Relaxed structures: NbW3S5Te3

In NbW3S5Te3, one S atom in 15 (site 3 of 5) was replaced by N, P or As. All runs used one cell of 36 atoms, in which the atoms and the lattice relaxed.

NbW3S5Te3 (P3m1), relaxed in rVV10 (our DFT code):
{"group": "P3m1", "cell": {"a": 3.388, "c": 26.126}, "sites": [["Nb", "1a", 0, 0, 0.1159], ["S", "1a", 0, 0, 0.3195], ["S", "1a", 0, 0, 0.4364], ["S", "1a", 0, 0, 0.807], ["S", "1c", "2/3", "1/3", 0.0582], ["S", "1c", "2/3", "1/3", 0.6926], ["Te", "1a", 0, 0, 0.938], ["Te", "1c", "2/3", "1/3", 0.1936], ["Te", "1c", "2/3", "1/3", 0.5614], ["W", "1a", 0, 0, 0.6357], ["W", "1c", "2/3", "1/3", 0.378], ["W", "1c", "2/3", "1/3", 0.8636]]}

NbW3S5Te3 (P3m1), relaxed in vdW-DF2 (VASP):
{"group": "P3m1", "cell": {"a": 3.477, "c": 27.118}, "sites": [["Nb", "1a", 0, 0, 0.8842], ["S", "1a", 0, 0, 0.1914], ["S", "1a", 0, 0, 0.5654], ["S", "1a", 0, 0, 0.6783], ["S", "1c", "2/3", "1/3", 0.309], ["S", "1c", "2/3", "1/3", 0.9395], ["Te", "1a", 0, 0, 0.0649], ["Te", "1c", "2/3", "1/3", 0.4355], ["Te", "1c", "2/3", "1/3", 0.8092], ["W", "1a", 0, 0, 0.3638], ["W", "1c", "2/3", "1/3", 0.1368], ["W", "1c", "2/3", "1/3", 0.6218]]}

NbW3S5Te3 (P3m1), relaxed in r2SCAN+D3(BJ)-ATM+SOC (our DFT code):
{"group": "P3m1", "cell": {"a": 3.34, "c": 26.123}, "sites": [["Nb", "1a", 0, 0, 0.8846], ["S", "1a", 0, 0, 0.1916], ["S", "1a", 0, 0, 0.5645], ["S", "1a", 0, 0, 0.6797], ["S", "1c", "2/3", "1/3", 0.308], ["S", "1c", "2/3", "1/3", 0.9417], ["Te", "1a", 0, 0, 0.0627], ["Te", "1c", "2/3", "1/3", 0.437], ["Te", "1c", "2/3", "1/3", 0.8083], ["W", "1a", 0, 0, 0.3641], ["W", "1c", "2/3", "1/3", 0.1358], ["W", "1c", "2/3", "1/3", 0.6221]]}

NbW3S5Te3 (P3m1), relaxed in HSE06+D3(BJ) (our DFT code):
{"group": "P3m1", "cell": {"a": 3.271, "c": 24.85}, "sites": [["Nb", "1a", 0, 0, 0.1163], ["S", "1a", 0, 0, 0.3164], ["S", "1a", 0, 0, 0.4381], ["S", "1a", 0, 0, 0.8058], ["S", "1b", "1/3", "2/3", 0.056], ["S", "1b", "1/3", "2/3", 0.6944], ["Te", "1a", 0, 0, 0.9416], ["Te", "1b", "1/3", "2/3", 0.1957], ["Te", "1b", "1/3", "2/3", 0.5585], ["W", "1a", 0, 0, 0.6352], ["W", "1b", "1/3", "2/3", 0.3774], ["W", "1b", "1/3", "2/3", 0.8646]]}

N substituting for S (site 3 of 5) in NbW3S5Te3 (P3m1), 1 in 15, relaxed in r2SCAN+D3(BJ) (our DFT code):
{"group": "P31m", "cell": {"a": 5.752, "c": 25.812}, "sites": [["N", "1a", 0, 0, 0.5797], ["Nb", "1a", 0, 0, 0.8826], ["Nb", "2b", "1/3", "2/3", 0.884], ["S", "1a", 0, 0, 0.1935], ["S", "1a", 0, 0, 0.683], ["S", "2b", "1/3", "2/3", 0.1935], ["S", "2b", "1/3", "2/3", 0.5602], ["S", "2b", "1/3", "2/3", 0.6744], ["S", "3c", 0, 0.6661, 0.3088], ["S", "3c", 0, 0.6679, 0.9415], ["Te", "1a", 0, 0, 0.0626], ["Te", "2b", "1/3", "2/3", 0.0626], ["Te", "3c", 0, 0.6648, 0.8058], ["Te", "3c", 0, 0.6681, 0.4398], ["W", "1a", 0, 0, 0.3653], ["W", "2b", "1/3", "2/3", 0.3658], ["W", "3c", 0, 0.6667, 0.1367], ["W", "3c", 0, 0.6901, 0.6181]]}

N substituting for S (site 3 of 5) in NbW3S5Te3 (P3m1), 1 in 15, relaxed in rVV10 (our DFT code):
{"group": "P31m", "cell": {"a": 5.84, "c": 26.052}, "sites": [["N", "1a", 0, 0, 0.5796], ["Nb", "1a", 0, 0, 0.8823], ["Nb", "2b", "1/3", "2/3", 0.8834], ["S", "1a", 0, 0, 0.1944], ["S", "1a", 0, 0, 0.6834], ["S", "2b", "1/3", "2/3", 0.1944], ["S", "2b", "1/3", "2/3", 0.5598], ["S", "2b", "1/3", "2/3", 0.6746], ["S", "3c", 0, 0.666, 0.3088], ["S", "3c", 0, 0.6676, 0.9412], ["Te", "1a", 0, 0, 0.0624], ["Te", "2b", "1/3", "2/3", 0.0624], ["Te", "3c", 0, 0.6651, 0.8044], ["Te", "3c", 0, 0.6682, 0.4408], ["W", "1a", 0, 0, 0.3656], ["W", "2b", "1/3", "2/3", 0.3661], ["W", "3c", 0, 0.6666, 0.1373], ["W", "3c", 0, 0.6902, 0.618]]}

N substituting for S (site 3 of 5) in NbW3S5Te3 (P3m1), 1 in 15, relaxed in vdW-DF2 (VASP):
{"group": "P31m", "cell": {"a": 5.995, "c": 26.998}, "sites": [["N", "1a", 0, 0, 0.5817], ["Nb", "1a", 0, 0, 0.8827], ["Nb", "2b", "1/3", "2/3", 0.8835], ["S", "1a", 0, 0, 0.1924], ["S", "1a", 0, 0, 0.6823], ["S", "2b", "1/3", "2/3", 0.1924], ["S", "2b", "1/3", "2/3", 0.5615], ["S", "2b", "1/3", "2/3", 0.6728], ["S", "3c", 0, 0.6662, 0.3102], ["S", "3c", 0, 0.6673, 0.939], ["Te", "1a", 0, 0, 0.065], ["Te", "2b", "1/3", "2/3", 0.0649], ["Te", "3c", 0, 0.6657, 0.8075], ["Te", "3c", 0, 0.6678, 0.4377], ["W", "1a", 0, 0, 0.3651], ["W", "2b", "1/3", "2/3", 0.3654], ["W", "3c", 0, 0.6666, 0.1374], ["W", "3c", 0, 0.6926, 0.6181]]}

N substituting for S (site 3 of 5) in NbW3S5Te3 (P3m1), 1 in 15, relaxed in r2SCAN+D3(BJ)-ATM+SOC (our DFT code):
{"group": "P31m", "cell": {"a": 5.76, "c": 26.022}, "sites": [["N", "1a", 0, 0, 0.5802], ["Nb", "1a", 0, 0, 0.8827], ["Nb", "2b", "1/3", "2/3", 0.884], ["S", "1a", 0, 0, 0.1928], ["S", "1a", 0, 0, 0.6827], ["S", "2b", "1/3", "2/3", 0.1928], ["S", "2b", "1/3", "2/3", 0.5607], ["S", "2b", "1/3", "2/3", 0.674], ["S", "3c", 0, 0.6661, 0.3094], ["S", "3c", 0, 0.6677, 0.9411], ["Te", "1a", 0, 0, 0.0629], ["Te", "2b", "1/3", "2/3", 0.0629], ["Te", "3c", 0, 0.6651, 0.8063], ["Te", "3c", 0, 0.6679, 0.4394], ["W", "1a", 0, 0, 0.3655], ["W", "2b", "1/3", "2/3", 0.3659], ["W", "3c", 0, 0.6666, 0.1364], ["W", "3c", 0, 0.6905, 0.6182]]}

P substituting for S (site 3 of 5) in NbW3S5Te3 (P3m1), 1 in 15, relaxed in r2SCAN+D3(BJ) (our DFT code):
{"group": "P31m", "cell": {"a": 5.787, "c": 25.7}, "sites": [["Nb", "1a", 0, 0, 0.8829], ["Nb", "2b", "1/3", "2/3", 0.8829], ["P", "1a", 0, 0, 0.5608], ["S", "1a", 0, 0, 0.1938], ["S", "1a", 0, 0, 0.6787], ["S", "2b", "1/3", "2/3", 0.1938], ["S", "2b", "1/3", "2/3", 0.5621], ["S", "2b", "1/3", "2/3", 0.6782], ["S", "3c", 0, 0.6667, 0.9409], ["S", "3c", 0, 0.6667, 0.3099], ["Te", "1a", 0, 0, 0.0629], ["Te", "2b", "1/3", "2/3", 0.0629], ["Te", "3c", 0, 0.6666, 0.8052], ["Te", "3c", 0, 0.667, 0.4408], ["W", "1a", 0, 0, 0.3666], ["W", "2b", "1/3", "2/3", 0.3665], ["W", "3c", 0, 0.6667, 0.137], ["W", "3c", 0, 0.6687, 0.6199]]}

P substituting for S (site 3 of 5) in NbW3S5Te3 (P3m1), 1 in 15, relaxed in rVV10 (our DFT code):
{"group": "P31m", "cell": {"a": 5.877, "c": 25.968}, "sites": [["Nb", "1a", 0, 0, 0.8828], ["Nb", "2b", "1/3", "2/3", 0.8829], ["P", "1a", 0, 0, 0.5609], ["S", "1a", 0, 0, 0.1943], ["S", "1a", 0, 0, 0.6793], ["S", "2b", "1/3", "2/3", 0.1943], ["S", "2b", "1/3", "2/3", 0.5622], ["S", "2b", "1/3", "2/3", 0.6788], ["S", "3c", 0, 0.6667, 0.9409], ["S", "3c", 0, 0.6669, 0.3093], ["Te", "1a", 0, 0, 0.0625], ["Te", "2b", "1/3", "2/3", 0.0626], ["Te", "3c", 0, 0.6666, 0.8044], ["Te", "3c", 0, 0.6668, 0.4411], ["W", "1a", 0, 0, 0.3663], ["W", "2b", "1/3", "2/3", 0.3661], ["W", "3c", 0, 0.6667, 0.1373], ["W", "3c", 0, 0.6691, 0.6203]]}

P substituting for S (site 3 of 5) in NbW3S5Te3 (P3m1), 1 in 15, relaxed in vdW-DF2 (VASP):
{"group": "P31m", "cell": {"a": 6.033, "c": 26.965}, "sites": [["Nb", "1a", 0, 0, 0.8832], ["Nb", "2b", "1/3", "2/3", 0.8832], ["P", "1a", 0, 0, 0.5638], ["S", "1a", 0, 0, 0.1924], ["S", "1a", 0, 0, 0.6777], ["S", "2b", "1/3", "2/3", 0.1924], ["S", "2b", "1/3", "2/3", 0.5643], ["S", "2b", "1/3", "2/3", 0.6769], ["S", "3c", 0, 0.6667, 0.9387], ["S", "3c", 0, 0.6668, 0.3105], ["Te", "1a", 0, 0, 0.0654], ["Te", "2b", "1/3", "2/3", 0.0654], ["Te", "3c", 0, 0.6666, 0.8076], ["Te", "3c", 0, 0.6668, 0.4376], ["W", "1a", 0, 0, 0.3654], ["W", "2b", "1/3", "2/3", 0.3653], ["W", "3c", 0, 0.6667, 0.1375], ["W", "3c", 0, 0.6696, 0.6205]]}

P substituting for S (site 3 of 5) in NbW3S5Te3 (P3m1), 1 in 15, relaxed in r2SCAN+D3(BJ)-ATM+SOC (our DFT code):
{"group": "P31m", "cell": {"a": 5.796, "c": 25.896}, "sites": [["Nb", "1a", 0, 0, 0.883], ["Nb", "2b", "1/3", "2/3", 0.8831], ["P", "1a", 0, 0, 0.5611], ["S", "1a", 0, 0, 0.1932], ["S", "1a", 0, 0, 0.6781], ["S", "2b", "1/3", "2/3", 0.1932], ["S", "2b", "1/3", "2/3", 0.5624], ["S", "2b", "1/3", "2/3", 0.6776], ["S", "3c", 0, 0.6667, 0.9406], ["S", "3c", 0, 0.6669, 0.3105], ["Te", "1a", 0, 0, 0.0633], ["Te", "2b", "1/3", "2/3", 0.0633], ["Te", "3c", 0, 0.6666, 0.8058], ["Te", "3c", 0, 0.6668, 0.4405], ["W", "1a", 0, 0, 0.3669], ["W", "2b", "1/3", "2/3", 0.3667], ["W", "3c", 0, 0.6667, 0.1369], ["W", "3c", 0, 0.6687, 0.6198]]}

P substituting for S (site 3 of 5) in NbW3S5Te3 (P3m1), 1 in 15, relaxed in HSE06+D3(BJ) (our DFT code):
{"group": "P31m", "cell": {"a": 5.675, "c": 24.687}, "sites": [["Nb", "1a", 0, 0, 0.8823], ["Nb", "2b", "1/3", "2/3", 0.8825], ["P", "1a", 0, 0, 0.5581], ["S", "1a", 0, 0, 0.1958], ["S", "1a", 0, 0, 0.6814], ["S", "2b", "1/3", "2/3", 0.1959], ["S", "2b", "1/3", "2/3", 0.5599], ["S", "2b", "1/3", "2/3", 0.6811], ["S", "3c", 0, 0.6667, 0.3081], ["S", "3c", 0, 0.6668, 0.9431], ["Te", "1a", 0, 0, 0.0592], ["Te", "2b", "1/3", "2/3", 0.0592], ["Te", "3c", 0, 0.6665, 0.8021], ["Te", "3c", 0, 0.6673, 0.4447], ["W", "1a", 0, 0, 0.3674], ["W", "2b", "1/3", "2/3", 0.3673], ["W", "3c", 0, 0.6667, 0.1365], ["W", "3c", 0, 0.6684, 0.6202]]}

As substituting for S (site 3 of 5) in NbW3S5Te3 (P3m1), 1 in 15, relaxed in r2SCAN+D3(BJ) (our DFT code):
{"group": "P31m", "cell": {"a": 5.795, "c": 25.763}, "sites": [["As", "1a", 0, 0, 0.5578], ["Nb", "1a", 0, 0, 0.8832], ["Nb", "2b", "1/3", "2/3", 0.8831], ["S", "1a", 0, 0, 0.1932], ["S", "1a", 0, 0, 0.6788], ["S", "2b", "1/3", "2/3", 0.1932], ["S", "2b", "1/3", "2/3", 0.5641], ["S", "2b", "1/3", "2/3", 0.6803], ["S", "3c", 0, 0.6666, 0.9409], ["S", "3c", 0, 0.6671, 0.309], ["Te", "1a", 0, 0, 0.0628], ["Te", "2b", "1/3", "2/3", 0.0628], ["Te", "3c", 0, 0.666, 0.4395], ["Te", "3c", 0, 0.6668, 0.8057], ["W", "1a", 0, 0, 0.3658], ["W", "2b", "1/3", "2/3", 0.3654], ["W", "3c", 0, 0.6638, 0.6219], ["W", "3c", 0, 0.6667, 0.1366]]}

As substituting for S (site 3 of 5) in NbW3S5Te3 (P3m1), 1 in 15, relaxed in rVV10 (our DFT code):
{"group": "P31m", "cell": {"a": 5.885, "c": 26.04}, "sites": [["As", "1a", 0, 0, 0.5575], ["Nb", "1a", 0, 0, 0.8833], ["Nb", "2b", "1/3", "2/3", 0.8831], ["S", "1a", 0, 0, 0.1936], ["S", "1a", 0, 0, 0.6794], ["S", "2b", "1/3", "2/3", 0.1936], ["S", "2b", "1/3", "2/3", 0.5643], ["S", "2b", "1/3", "2/3", 0.681], ["S", "3c", 0, 0.6665, 0.9409], ["S", "3c", 0, 0.6671, 0.3084], ["Te", "1a", 0, 0, 0.0623], ["Te", "2b", "1/3", "2/3", 0.0624], ["Te", "3c", 0, 0.666, 0.4397], ["Te", "3c", 0, 0.6669, 0.805], ["W", "1a", 0, 0, 0.3654], ["W", "2b", "1/3", "2/3", 0.3649], ["W", "3c", 0, 0.6637, 0.6224], ["W", "3c", 0, 0.6667, 0.1369]]}

As substituting for S (site 3 of 5) in NbW3S5Te3 (P3m1), 1 in 15, relaxed in vdW-DF2 (VASP):
{"group": "P31m", "cell": {"a": 6.044, "c": 27.021}, "sites": [["As", "1a", 0, 0, 0.56], ["Nb", "1a", 0, 0, 0.8838], ["Nb", "2b", "1/3", "2/3", 0.8836], ["S", "1a", 0, 0, 0.1915], ["S", "1a", 0, 0, 0.6777], ["S", "2b", "1/3", "2/3", 0.1915], ["S", "2b", "1/3", "2/3", 0.5667], ["S", "2b", "1/3", "2/3", 0.6794], ["S", "3c", 0, 0.6665, 0.939], ["S", "3c", 0, 0.667, 0.3095], ["Te", "1a", 0, 0, 0.0649], ["Te", "2b", "1/3", "2/3", 0.0649], ["Te", "3c", 0, 0.6659, 0.4361], ["Te", "3c", 0, 0.667, 0.8083], ["W", "1a", 0, 0, 0.3643], ["W", "2b", "1/3", "2/3", 0.364], ["W", "3c", 0, 0.6635, 0.6229], ["W", "3c", 0, 0.6667, 0.1368]]}

As substituting for S (site 3 of 5) in NbW3S5Te3 (P3m1), 1 in 15, relaxed in r2SCAN+D3(BJ)-ATM+SOC (our DFT code):
{"group": "P31m", "cell": {"a": 5.803, "c": 25.971}, "sites": [["As", "1a", 0, 0, 0.5581], ["Nb", "1a", 0, 0, 0.8834], ["Nb", "2b", "1/3", "2/3", 0.8833], ["S", "1a", 0, 0, 0.1925], ["S", "1a", 0, 0, 0.6782], ["S", "2b", "1/3", "2/3", 0.1925], ["S", "2b", "1/3", "2/3", 0.5644], ["S", "2b", "1/3", "2/3", 0.6797], ["S", "3c", 0, 0.6666, 0.9407], ["S", "3c", 0, 0.6671, 0.3095], ["Te", "1a", 0, 0, 0.0631], ["Te", "2b", "1/3", "2/3", 0.0631], ["Te", "3c", 0, 0.666, 0.439], ["Te", "3c", 0, 0.6669, 0.8064], ["W", "1a", 0, 0, 0.3659], ["W", "2b", "1/3", "2/3", 0.3654], ["W", "3c", 0, 0.6637, 0.6219], ["W", "3c", 0, 0.6667, 0.1364]]}

As substituting for S (site 3 of 5) in NbW3S5Te3 (P3m1), 1 in 15, relaxed in HSE06+D3(BJ) (our DFT code):
{"group": "P31m", "cell": {"a": 5.681, "c": 24.754}, "sites": [["As", "1a", 0, 0, 0.5551], ["Nb", "1a", 0, 0, 0.883], ["Nb", "2b", "1/3", "2/3", 0.8827], ["S", "1a", 0, 0, 0.1952], ["S", "1a", 0, 0, 0.6815], ["S", "2b", "1/3", "2/3", 0.1952], ["S", "2b", "1/3", "2/3", 0.5615], ["S", "2b", "1/3", "2/3", 0.683], ["S", "3c", 0, 0.6665, 0.9433], ["S", "3c", 0, 0.6672, 0.3073], ["Te", "1a", 0, 0, 0.059], ["Te", "2b", "1/3", "2/3", 0.059], ["Te", "3c", 0, 0.666, 0.4435], ["Te", "3c", 0, 0.6669, 0.8027], ["W", "1a", 0, 0, 0.3667], ["W", "2b", "1/3", "2/3", 0.3662], ["W", "3c", 0, 0.6635, 0.622], ["W", "3c", 0, 0.6666, 0.136]]}
